Crystal record: Sm3Ni4Ge4 (I-43m)

The starting structure is that of Eu3Ir4Ge4 (I-43m), with Eu replaced by Sm, and Ir replaced by Ni.

Method
VASP relaxed the atoms and the lattice in PBE, with PBE PAW potentials (Ni_pv, Ge_d, Sm_3), a 520 eV cutoff, Gaussian smearing of 0.1 eV and 5×5×5 k-points along the computed cell's own vectors. The spins are collinear and spin–orbit coupling is left out, so no moment has an orbital part. An atom's moment is the part within a sphere round it, so the atoms' moments needn't add up to the cell's.

Computing times, on virtual CPUs of a shared Intel Xeon server
Method | k-points | Work | Runs | Total CPU time
PBE (VASP) | 5×5×5 | 1 cell of 11 atoms, relaxed | 5 | 3.5 h
A total includes any relaxation, mostly from another method's geometry, and further runs for band edges, spin states, other properties or references, whose cells and meshes can differ.

A machine-learned potential finds that the relaxed structure, once disturbed, distorts and gains about 13 meV per atom or more. The 4f electrons of Sm are frozen in the core, as in Sm³⁺, so no computed moment includes theirs. By Hund's rules the free ion has 0.71 μB, from spin and orbit together, and a crystal's field can lower that. The PBE formation energy is against the pure elements, each relaxed by the same method, and has no fitted corrections. In a test on known compounds, such values lay typically 0.05 eV per atom from measured enthalpies, and over 0.18 in one case of ten. It doesn't show whether the crystal is stable against other compounds.

Structure
The crystal is cubic, I-43m (No. 217), with a = 7.364 Å. These and the sites are of the conventional cell, and the computed one has 11 atoms.

Element | Site | Position | Spin moment in PBE, without the 4f electrons of Sm (μB)
Ni | 8c | 0.1329, 0.1329, 0.1329 | 0.00
Ge | 8c | 0.3117, 0.3117, 0.3117 | 0.00
Sm | 6b | 0, 0, 1/2 | 0.00

Results
Property | Method and value
Net spin moment of the 11-atom cell, without the 4f electrons of Sm | PBE gives 0.00 μB
Formation energy | PBE gives −0.634 eV/atom
Volume | PBE gives 18.15 Å³ per atom

In PBE the state given has no atom with a moment of 0.1 μB or more, and no gap or one of under 0.1 eV. Its spins started with sizes of 1.5 μB on Ni. The crystal was first relaxed from a start with parallel spins, and two other patterns of signs were then tried at that geometry. Both ended with much the same moments as the first. An order that wasn't tried may lie lower. The relaxation kept the symmetry of the atoms and their starting spins. Any distortions of under 0.02 Å were then averaged out.